Relaxed structures: TiRuPt2Si5

A uniaxial stress strained TiRuPt2Si5 along [0001]. Positive strain is tensile. Indices refer to the conventional cell of the ordered crystal (P3m1). The atoms and the rest of the lattice relaxed, so that the only stress is the imposed one.

TiRuPt2Si5 (P3m1), -1.5% uniaxial strain along [0001], relaxed in r2SCAN (VASP):
{"group": "P3m1", "cell": {"a": 4.027, "c": 10.154}, "sites": [["Pt", "1a", 0, 0, 0.9986], ["Pt", "1b", "1/3", "2/3", 0.3408], ["Ru", "1c", "2/3", "1/3", 0.6644], ["Si", "1a", 0, 0, 0.7464], ["Si", "1b", "1/3", "2/3", 0.0855], ["Si", "1b", "1/3", "2/3", 0.5859], ["Si", "1c", "2/3", "1/3", 0.4252], ["Si", "1c", "2/3", "1/3", 0.901], ["Ti", "1a", 0, 0, 0.2523]]}

TiRuPt2Si5 (P3m1), -1.5% uniaxial strain along [0001], relaxed in PBEsol (GPAW):
{"group": "P3m1", "cell": {"a": 4.026, "c": 10.12}, "sites": [["Pt", "1a", 0, 0, 0.9987], ["Pt", "1b", "1/3", "2/3", 0.3402], ["Ru", "1c", "2/3", "1/3", 0.6642], ["Si", "1a", 0, 0, 0.7455], ["Si", "1b", "1/3", "2/3", 0.0867], ["Si", "1b", "1/3", "2/3", 0.5865], ["Si", "1c", "2/3", "1/3", 0.4238], ["Si", "1c", "2/3", "1/3", 0.9021], ["Ti", "1a", 0, 0, 0.2524]]}

TiRuPt2Si5 (P3m1), -0.75% uniaxial strain along [0001], relaxed in r2SCAN (VASP):
{"group": "P3m1", "cell": {"a": 4.015, "c": 10.232}, "sites": [["Pt", "1a", 0, 0, 0.9988], ["Pt", "1b", "1/3", "2/3", 0.3407], ["Ru", "1c", "2/3", "1/3", 0.6643], ["Si", "1a", 0, 0, 0.7479], ["Si", "1b", "1/3", "2/3", 0.0863], ["Si", "1b", "1/3", "2/3", 0.5843], ["Si", "1c", "2/3", "1/3", 0.4263], ["Si", "1c", "2/3", "1/3", 0.8997], ["Ti", "1a", 0, 0, 0.2517]]}

TiRuPt2Si5 (P3m1), -0.75% uniaxial strain along [0001], relaxed in PBEsol (GPAW):
{"group": "P3m1", "cell": {"a": 4.014, "c": 10.197}, "sites": [["Pt", "1a", 0, 0, 0.999], ["Pt", "1b", "1/3", "2/3", 0.3401], ["Ru", "1c", "2/3", "1/3", 0.664], ["Si", "1a", 0, 0, 0.747], ["Si", "1b", "1/3", "2/3", 0.0875], ["Si", "1b", "1/3", "2/3", 0.5849], ["Si", "1c", "2/3", "1/3", 0.4248], ["Si", "1c", "2/3", "1/3", 0.9008], ["Ti", "1a", 0, 0, 0.2518]]}

TiRuPt2Si5 (P3m1), +0.75% uniaxial strain along [0001], relaxed in r2SCAN (VASP):
{"group": "P3m1", "cell": {"a": 3.994, "c": 10.386}, "sites": [["Pt", "1a", 0, 0, 0.9992], ["Pt", "1b", "1/3", "2/3", 0.3405], ["Ru", "1c", "2/3", "1/3", 0.6642], ["Si", "1a", 0, 0, 0.7503], ["Si", "1b", "1/3", "2/3", 0.0878], ["Si", "1b", "1/3", "2/3", 0.5815], ["Si", "1c", "2/3", "1/3", 0.4283], ["Si", "1c", "2/3", "1/3", 0.8976], ["Ti", "1a", 0, 0, 0.2505]]}

TiRuPt2Si5 (P3m1), +0.75% uniaxial strain along [0001], relaxed in PBEsol (GPAW):
{"group": "P3m1", "cell": {"a": 3.991, "c": 10.351}, "sites": [["Pt", "1a", 0, 0, 0.9994], ["Pt", "1b", "1/3", "2/3", 0.34], ["Ru", "1c", "2/3", "1/3", 0.6639], ["Si", "1a", 0, 0, 0.7494], ["Si", "1b", "1/3", "2/3", 0.0891], ["Si", "1b", "1/3", "2/3", 0.5821], ["Si", "1c", "2/3", "1/3", 0.427], ["Si", "1c", "2/3", "1/3", 0.8987], ["Ti", "1a", 0, 0, 0.2505]]}

TiRuPt2Si5 (P3m1), +1.5% uniaxial strain along [0001], relaxed in r2SCAN (VASP):
{"group": "P3m1", "cell": {"a": 3.983, "c": 10.464}, "sites": [["Pt", "1a", 0, 0, 0.9994], ["Pt", "1b", "1/3", "2/3", 0.3404], ["Ru", "1c", "2/3", "1/3", 0.6641], ["Si", "1a", 0, 0, 0.7516], ["Si", "1b", "1/3", "2/3", 0.0886], ["Si", "1b", "1/3", "2/3", 0.58], ["Si", "1c", "2/3", "1/3", 0.4294], ["Si", "1c", "2/3", "1/3", 0.8966], ["Ti", "1a", 0, 0, 0.2498]]}

TiRuPt2Si5 (P3m1), +1.5% uniaxial strain along [0001], relaxed in PBEsol (GPAW):
{"group": "P3m1", "cell": {"a": 3.98, "c": 10.428}, "sites": [["Pt", "1a", 0, 0, 0.9995], ["Pt", "1b", "1/3", "2/3", 0.3399], ["Ru", "1c", "2/3", "1/3", 0.6638], ["Si", "1a", 0, 0, 0.7507], ["Si", "1b", "1/3", "2/3", 0.0899], ["Si", "1b", "1/3", "2/3", 0.5807], ["Si", "1c", "2/3", "1/3", 0.4281], ["Si", "1c", "2/3", "1/3", 0.8977], ["Ti", "1a", 0, 0, 0.2498]]}

TiRuPt2Si5 (P3m1), +1.5% uniaxial strain along [0001], other dimensions held, relaxed in r2SCAN (VASP):
{"group": "P3m1", "cell": {"a": 4.004, "c": 10.464}, "sites": [["Pt", "1a", 0, 0, 0.9995], ["Pt", "1b", "1/3", "2/3", 0.3405], ["Ru", "1c", "2/3", "1/3", 0.6641], ["Si", "1a", 0, 0, 0.7507], ["Si", "1b", "1/3", "2/3", 0.0881], ["Si", "1b", "1/3", "2/3", 0.5809], ["Si", "1c", "2/3", "1/3", 0.4287], ["Si", "1c", "2/3", "1/3", 0.8971], ["Ti", "1a", 0, 0, 0.2504]]}

TiRuPt2Si5 (P3m1), +1.5% uniaxial strain along [0001], other dimensions held, relaxed in PBEsol (GPAW):
{"group": "P3m1", "cell": {"a": 4.002, "c": 10.428}, "sites": [["Pt", "1a", 0, 0, 0.9996], ["Pt", "1b", "1/3", "2/3", 0.34], ["Ru", "1c", "2/3", "1/3", 0.6637], ["Si", "1a", 0, 0, 0.7496], ["Si", "1b", "1/3", "2/3", 0.0894], ["Si", "1b", "1/3", "2/3", 0.5816], ["Si", "1c", "2/3", "1/3", 0.4273], ["Si", "1c", "2/3", "1/3", 0.8982], ["Ti", "1a", 0, 0, 0.2505]]}
